Relaxed structures: CoNiSi4

In CoNiSi4, one Co atom in 4 was replaced by Mn, Ag or Pt. All runs used one cell of 24 atoms, in which the atoms and the lattice relaxed.

Mn substituting for Co in CoNiSi4 (R-3m), 1 in 4, relaxed in PBE (VASP):
{"group": "R-3m", "cell": {"a": 7.622, "c": 18.716}, "sites": [["Co", "9e", 0, 0.5, 0], ["Mn", "3a", 0, 0, 0], ["Ni", "3b", 0, 0, 0.5], ["Ni", "9d", 0, 0.5, 0.5], ["Si", "6c", 0, 0, 0.1232], ["Si", "6c", 0, 0, 0.3732], ["Si", "18h", 0.0001, 0.5, 0.6269], ["Si", "18h", 0.0006, 0.5003, 0.877]]}

Ag substituting for Co in CoNiSi4 (R-3m), 1 in 4, relaxed in PBE (VASP):
{"group": "R-3m", "cell": {"a": 7.743, "c": 18.951}, "sites": [["Ag", "3a", 0, 0, 0], ["Co", "9e", 0, 0.5, 0], ["Ni", "3b", 0, 0, 0.5], ["Ni", "9d", 0, 0.5, 0.5], ["Si", "6c", 0, 0, 0.1319], ["Si", "6c", 0, 0, 0.3747], ["Si", "18h", 0.0041, 0.5021, 0.1234], ["Si", "18h", 0.0222, 0.5111, 0.3757]]}

Pt substituting for Co in CoNiSi4 (R-3m), 1 in 4, relaxed in PBE (VASP):
{"group": "R-3m", "cell": {"a": 7.707, "c": 18.875}, "sites": [["Co", "9e", 0, 0.5, 0], ["Ni", "3b", 0, 0, 0.5], ["Ni", "9d", 0, 0.5, 0.5], ["Pt", "3a", 0, 0, 0], ["Si", "6c", 0, 0, 0.1296], ["Si", "6c", 0, 0, 0.3741], ["Si", "18h", 0.0024, 0.5012, 0.1231], ["Si", "18h", 0.0164, 0.5082, 0.375]]}
